Orthorhombic ZnBiInS4 from first principles

The starting structure is a calculated one from the Alexandria database (agm005063051).

r2SCAN: meta-GGA DFT (our DFT code), gave the structure
HSE06: hybrid DFT (VASP), at the r2SCAN geometry

Computing times, on virtual CPUs of a shared Intel Xeon server
Method | k-points | One run
r2SCAN (our DFT code) | 5×5×5 | 2.4 min on 1 CPU
DD-r2SCANH (our DFT code) | 3×3×3 | 97 s on 2 CPUs
HSE06 (VASP) | 3×3×3 | not given
One run is the wall time to compute the 14-atom cell from scratch, at fixed geometry with those k-points, plus any analysis of its bands, orbitals and charges, which differs between methods. One run of DD-r2SCANH (our DFT code) leaves out the run for its permittivity.

Spin-orbit coupling is left out of the properties listed below, though the crystal holds Bi. The formation energy's elemental references include the S8 molecule. For the thermal conductivity, force constants were fitted to randomly displaced supercells, with k-meshes of their own, for the phonons' Boltzmann equation with three-phonon, four-phonon and isotope scattering. The crystal is perfect, ordered and at its 0 K volume, and conduction and scattering by electrons are left out. With r2SCAN or PBEsol, half of about 90 measured crystals came within a fifth and nine in ten within a factor of 2, not counting the softest and most anharmonic, for which no value is given. Heat that tunnels between modes is added, by Wigner's formula. A learned potential lacks long-range dipole forces, and is typically 10 to 25% from DFT.

data_ZnBiInS4
_symmetry_space_group_name_H-M 'Imma'
_symmetry_Int_Tables_number 74
_cell_length_a 7.667
_cell_length_b 7.77
_cell_length_c 10.941
_cell_angle_alpha 90
_cell_angle_beta 90
_cell_angle_gamma 90
loop_
_atom_site_label
_atom_site_fract_x
_atom_site_fract_y
_atom_site_fract_z
S1 0 0.5084 0.2414
S2 0.2381 0.75 0.005
Zn1 0 0.25 0.6278
In1 0 0 0
Bi1 0.25 0.25 0.25

At 0 K, r2SCAN finds no imaginary vibration at the zone centre.

Property | Method and value
Band gap (eV) | r2SCAN gives 0.82, HSE06 gives 1.26
Formation energy (eV/atom) | r2SCAN gives −0.661
Volume per atom (Å³) | r2SCAN gives 23.28
Mean lattice thermal conductivity at 300 K (W/(m K)) | r2SCAN gives 2.70

In r2SCAN the gap is indirect; the valence edge is mainly S p. Local-orbital PBEsol in the program GPAW disagrees on the band gap, giving 0.36 eV. PBEsol in our DFT code disagrees on the band gap, giving 0.42 eV.